HfGaS2 (R-3m)

HfGaS2 was modelled from HfInSe2 (C2/m) by replacing Se by S, then replacing In by Ga.

How was it computed?
r2SCAN: meta-GGA DFT (VASP), gave the structure
HSE06: hybrid DFT (VASP), at the r2SCAN geometry
PBEsol: plane-wave DFT (VASP), relaxed for itself
MACE-MPA-0: machine-learned potential, relaxed for itself

Computing times, on virtual CPUs of a shared Intel Xeon server
Method | k-points | One run
r2SCAN (VASP) | 12×12×12 | 4.6 min on 1 CPU
PBEsol (VASP) | 12×12×12 | 1.7 min on 1 CPU
r2SCAN+rVV10 (VASP) | 12×12×12 | 5 min on 2 CPUs
MS1 (VASP) | 12×12×12 | 3.3 min on 2 CPUs
HSE06 (VASP) | 10×10×10 | 18 min on 16 CPUs
MACE-MPA-0 | n/a | under 1 s on 1 CPU
One run is the wall time to compute the 4-atom cell from scratch, at fixed geometry with those k-points, plus any analysis of its bands, orbitals and charges, which differs between methods. HSE06 (VASP) takes its exact exchange from every second k-point along each axis.

A machine-learned potential finds that this structure, once disturbed, distorts and gains at least 60 meV per atom. The formation energy's elemental references include the S8 molecule. HSE06 tends to make a metal's bands too wide and its moments too large, so a GGA is often nearer to measurement. The density of states is a broadened average over interpolated bands, and can be 20% or more from the value at the Fermi level itself.

Where are the atoms?
The crystal is trigonal (R-3m). Its primitive cell in extended XYZ format, in Å:
4
Lattice="3.0595 -1.7664 -0.0218 3.0595 1.7664 -0.0218 -1.9781 0 8.6655" pbc="T T T"
S 0.02 0 2.83
S 4.121 0 5.792
Ga 0 0 0
Hf 2.07 0 4.311

What does the calculation predict?
Property | Method and value
Formation energy (eV/atom) | r2SCAN gives −1.168, PBEsol gives −1.061, MACE-MPA-0 gives −1.022
Volume per atom (Å³) | r2SCAN gives 23.38, PBEsol gives 22.11, MACE-MPA-0 gives 25.98
Bulk modulus (GPa) | r2SCAN gives 38, PBEsol gives 43, MACE-MPA-0 gives 21
Density of states at E_F (states/eV per atom) | r2SCAN gives 0.43, HSE06 gives 0.35, PBEsol gives 0.42
Shear modulus (GPa) | r2SCAN gives 16, PBEsol gives 16, MACE-MPA-0 gives 15
Highest phonon at Γ (cm⁻¹) | PBEsol gives 347, MACE-MPA-0 gives 320

It has no band gap in r2SCAN, and the states at the Fermi level are mainly Hf d and Ga p. It has none in HSE06 either.

What is known of its stability?
At 0 K, PBEsol finds a vibration that is very soft or unstable.